Relaxed structures: In

In pure In, one In atom in 27 was replaced by Ag or Cd. All runs used one cell of 27 atoms, in which the atoms and the lattice relaxed.

Ag substituting for In in In (Fm-3m), 1 in 27, relaxed in PBEsol (Quantum ESPRESSO):
{"group": "Fm-3m", "cell": {"a": 13.943}, "sites": [["Ag", "4a", 0, 0, 0], ["In", "24e", 0, 0, 0.3341], ["In", "32f", 0.1667, 0.1667, 0.3333], ["In", "48h", 0, 0.1633, 0.1633]]}

Cd substituting for In in In (Fm-3m), 1 in 27, relaxed in PBEsol (Quantum ESPRESSO):
{"group": "Fm-3m", "cell": {"a": 13.989}, "sites": [["Cd", "4a", 0, 0, 0], ["In", "24e", 0, 0, 0.3335], ["In", "32f", 0.1667, 0.1667, 0.3333], ["In", "48h", 0, 0.1658, 0.1658]]}
